SnTeHBr (R3m)

SnTeHBr was built from ZrTeHI (R3m) by replacing I by Br, then replacing Zr by Sn.

Structure relaxed by r2SCAN+D3(BJ) in our DFT code. Relaxed separately: the hybrid HSE06+D3(BJ) (our DFT code) and rVV10 (our DFT code).

Computing times, on virtual CPUs of a shared Intel Xeon server
Method | k-points | One run
r2SCAN+D3(BJ) (our DFT code) | 12×12×12 | 2.8 min on 2 CPUs
rVV10 (our DFT code) | 12×12×12 | 2.3 min on 1 CPU
r2SCAN+D3(BJ)-ATM+SOC (our DFT code) | 12×12×12 | 2.8 min on 4 CPUs
HSE06+D3(BJ) (our DFT code) | 11×11×11 | 2.8 min on 8 CPUs
RPA@r2SCAN (VASP) | n/a | not given
One run is the wall time to compute the 4-atom cell from scratch, at fixed geometry with those k-points, plus any analysis of its bands, orbitals and charges, which differs between methods. The RPA's time for a cell covers about twenty starts of its program, on the primitive cell and several k-meshes, which count as one run.

A machine-learned potential finds that this structure, once disturbed, distorts and gains at least 147 meV per atom. The formation energy's elemental references include the Br2 molecule. HSE06+D3(BJ) (our DFT code): In tests on layered crystals, this functional made a layer's own lattice about 1% too small, and put the layers about 3% too close. The Fermi velocity is from interpolated bands, which at times puts it 10 to 20% too low. HSE06+D3(BJ) tends to make a metal's bands too wide and its moments too large, so a GGA is often nearer to measurement. The density of states is a broadened average over interpolated bands, and can be 20% or more from the value at the Fermi level itself.

Property | Method and value
Formation energy (eV/atom) | r2SCAN+D3(BJ) gives −0.025, HSE06+D3(BJ) gives −0.016, rVV10 gives −0.069
Volume per atom (Å³) | r2SCAN+D3(BJ) gives 23.27, HSE06+D3(BJ) gives 21.73, rVV10 gives 24.44
Density of states at E_F (states/eV per atom) | r2SCAN+D3(BJ) gives 0.32, HSE06+D3(BJ) gives 0.27, rVV10 gives 0.39
Highest phonon at Γ (cm⁻¹) | r2SCAN+D3(BJ) gives 832, HSE06+D3(BJ) gives 866, rVV10 gives 722
Mean Fermi velocity (10⁵ m/s) | r2SCAN+D3(BJ) gives 7.6, HSE06+D3(BJ) gives 8.8, rVV10 gives 6.4

It has no band gap in r2SCAN+D3(BJ), and the states at the Fermi level are mainly Te p. It has none in HSE06+D3(BJ) either.

At 0 K, r2SCAN+D3(BJ) finds no imaginary vibration at the zone centre. The RPA's numerical error is about 5 meV per atom in a crystal with a clear gap and 15 in one without, or at times three times that, so it doesn't resolve smaller differences. In RPA@r2SCAN (VASP), at the r2SCAN+D3(BJ) geometry, this crystal's formation energy from the elements is 0.045 eV/atom.

The crystal is trigonal (R3m). Its primitive cell in POSCAR format:
SnTeHBr
1.0
-3.5777 0 0
1.7888 -3.0984 0
1.7888 1.0328 8.3966
H Sn Te Br
1 1 1 1
Direct
0.3263 0.6631 0.9894
0.9755 0.9878 0.9633
0.8692 0.4346 0.3038
0.4802 0.2401 0.7204